Orthorhombic Ni8Bi2P from first principles

Ni8Bi2P was built from Ni8As2P (C2/m) by replacing As by Bi.

We optimised the atoms and lattice with plane-wave r2SCAN in our DFT code, keeping the symmetry. For comparison we relaxed it with the hybrid HSE06 (our DFT code), PBEsol (our DFT code) and the machine-learned potential PET-OMat-S.

Computing times, on virtual CPUs of a shared AMD EPYC server
Method | k-points | One run
r2SCAN (our DFT code) | 9×6×9 | 1.7 min on 2 CPUs
r2SCAN (VASP) | 9×6×9 | not given
PBEsol (our DFT code) | 9×6×9 | 1.8 min on 1 CPU
MS-PBEl (VASP) | 9×6×9 | not given
r2SCAN (our DFT code, second run) | 9×6×9 | 1.8 min on 1 CPU
HISS (our DFT code) | 9×6×9 | 74 s on 16 CPUs
HSE06 (our DFT code) | 9×6×9 | 59 s on 16 CPUs
PET-OMat-S | n/a | under 1 s on 1 CPU
PBEsol+DMFT (w2dynamics) | 10×10×10 | not given
One run is the wall time to compute the 11-atom cell from scratch, at fixed geometry with those k-points, plus any analysis of its bands, orbitals and charges, which differs between methods. DMFT's k-points and times are for primitive cells, which can have fewer atoms, and one run covers its bands and all the iterations of its loop.

An atom moved by 1.1 Å as the cell relaxed, so its bonds may not be those that it was built with. The properties listed below are for a state with no moment on Ni. The formation energy's elemental references include orthorhombic P. HSE06 tends to make a metal's bands too wide and its moments too large, so a GGA is often nearer to measurement. The density of states is a broadened average over interpolated bands, and can be 20% or more from the value at the Fermi level itself.

{"space_group": "Immm (No. 71)", "abc_angstrom": [3.895, 6.564, 11.517], "angles": [90, 90, 90], "sites": [["P", "2a", 0, 0, 0], ["Ni", "8l", 0, 0.2122, 0.1484], ["Ni", "4j", 0.5, 0, 0.1936], ["Ni", "4h", 0.5, 0.1843, 0], ["Bi", "4i", 0, 0, 0.3531]]}

At 0 K, PBEsol finds no imaginary vibration at the zone centre.

Formation energy (eV/atom): r2SCAN gives −0.015, HSE06 gives −0.079, PBEsol gives −0.095, PET-OMat-S gives −0.048
Volume per atom (Å³): r2SCAN gives 13.38, HSE06 gives 13.22, PBEsol gives 13.22, PET-OMat-S gives 13.76
Bulk modulus (GPa): PBEsol gives 154, PET-OMat-S gives 131
Density of states within 0.4 eV of E_F (states/eV per atom): r2SCAN gives 0.82, HSE06 gives 0.47, PBEsol gives 0.86
Shear modulus (GPa): PBEsol gives 32, PET-OMat-S gives 29
Debye temperature from elasticity (K): PBEsol gives 250, PET-OMat-S gives 238
Highest phonon at Γ (cm⁻¹): PBEsol gives 376, PET-OMat-S gives 368

It has no band gap in r2SCAN, and the states at the Fermi level are mainly Ni d. It has none in HISS or HSE06 either. Dynamical mean-field theory (PBEsol+DMFT in w2dynamics; U = 8.5 eV and J = 0.93 eV on Ni d; a static U of 2 eV on P p) describes the paramagnet at 600 K. Such results depend on U and J, and some true Mott insulators stay metals. The paramagnet is a Fermi liquid. It has a mass enhancement of 1.5 and no large unscreened d moment.